Relaxed structures: GeBiSb3Se7

One point defect at a time was put into GeBiSb3Se7: Se-on-Sb antisite (site 3 of 3); Se vacancy (site 5 of 7). The perfect cell has 36 atoms. Its lattice was held, and the atoms relaxed.

A neutral Se-on-Sb antisite (site 3 of 3) in GeBiSb3Se7 (P3m1), 36-atom cell, spin-polarized, relaxed in r2SCAN+rVV10:
{"group": "P31m", "cell": {"a": 6.998, "c": 22.6}, "sites": [["Bi", "1a", 0, 0, 0.0833], ["Bi", "2b", "1/3", "2/3", 0.0839], ["Ge", "3c", 0, 0.6439, 0.5011], ["Sb", "2b", "1/3", "2/3", 0.355], ["Sb", "3c", 0, 0.3219, 0.6564], ["Sb", "3c", 0, 0.333, 0.9132], ["Se", "1a", 0, 0, 0.2957], ["Se", "1a", 0, 0, 0.5788], ["Se", "1a", 0, 0, 0.8456], ["Se", "2b", "1/3", "2/3", 0.5714], ["Se", "2b", "1/3", "2/3", 0.8453], ["Se", "3c", 0, 0.3319, 0.1549], ["Se", "3c", 0, 0.3369, 0.4345], ["Se", "3c", 0, 0.6365, 0.2807], ["Se", "3c", 0, 0.6663, 0.9961], ["Se", "3c", 0, 0.6724, 0.7248]]}

A neutral Se-on-Sb antisite (site 3 of 3) in GeBiSb3Se7 (P3m1), 36-atom cell, spin-polarized, relaxed in rVV10:
{"group": "P31m", "cell": {"a": 7.166, "c": 22.48}, "sites": [["Bi", "1a", 0, 0, 0.9145], ["Bi", "2b", "1/3", "2/3", 0.9148], ["Ge", "3c", 0, 0.3535, 0.4993], ["Sb", "2b", "1/3", "2/3", 0.6489], ["Sb", "3c", 0, 0.667, 0.0885], ["Sb", "3c", 0, 0.6768, 0.3402], ["Se", "1a", 0, 0, 0.1574], ["Se", "1a", 0, 0, 0.4203], ["Se", "1a", 0, 0, 0.7041], ["Se", "2b", "1/3", "2/3", 0.1577], ["Se", "2b", "1/3", "2/3", 0.4264], ["Se", "3c", 0, 0.3297, 0.2704], ["Se", "3c", 0, 0.3332, 0.0034], ["Se", "3c", 0, 0.3581, 0.7243], ["Se", "3c", 0, 0.6627, 0.5678], ["Se", "3c", 0, 0.6666, 0.8421]]}

A neutral Se vacancy (site 5 of 7) in GeBiSb3Se7 (P3m1), 36-atom cell, relaxed in r2SCAN+rVV10:
{"group": "P31m", "cell": {"a": 6.998, "c": 22.6}, "sites": [["Bi", "3c", 0, 0.6672, 0.0838], ["Ge", "3c", 0, 0.357, 0.4982], ["Sb", "1a", 0, 0, 0.6626], ["Sb", "1a", 0, 0, 0.9137], ["Sb", "2b", "1/3", "2/3", 0.6508], ["Sb", "2b", "1/3", "2/3", 0.9139], ["Sb", "3c", 0, 0.7242, 0.3467], ["Se", "1a", 0, 0, 0.1547], ["Se", "2b", "1/3", "2/3", 0.1554], ["Se", "2b", "1/3", "2/3", 0.435], ["Se", "3c", 0, 0.3233, 0.7231], ["Se", "3c", 0, 0.329, 0.2789], ["Se", "3c", 0, 0.3325, 0.9967], ["Se", "3c", 0, 0.6389, 0.5699], ["Se", "3c", 0, 0.6656, 0.8461]]}

A neutral Se vacancy (site 5 of 7) in GeBiSb3Se7 (P3m1), 36-atom cell, relaxed in rVV10:
{"group": "P31m", "cell": {"a": 7.166, "c": 22.48}, "sites": [["Bi", "3c", 0, 0.3323, 0.9144], ["Ge", "3c", 0, 0.6356, 0.5012], ["Sb", "1a", 0, 0, 0.088], ["Sb", "1a", 0, 0, 0.3348], ["Sb", "2b", "1/3", "2/3", 0.0878], ["Sb", "2b", "1/3", "2/3", 0.3452], ["Sb", "3c", 0, 0.2801, 0.657], ["Se", "1a", 0, 0, 0.8422], ["Se", "2b", "1/3", "2/3", 0.5684], ["Se", "2b", "1/3", "2/3", 0.8415], ["Se", "3c", 0, 0.3343, 0.157], ["Se", "3c", 0, 0.3492, 0.4283], ["Se", "3c", 0, 0.6676, 0.0032], ["Se", "3c", 0, 0.6706, 0.7261], ["Se", "3c", 0, 0.6734, 0.2723]]}
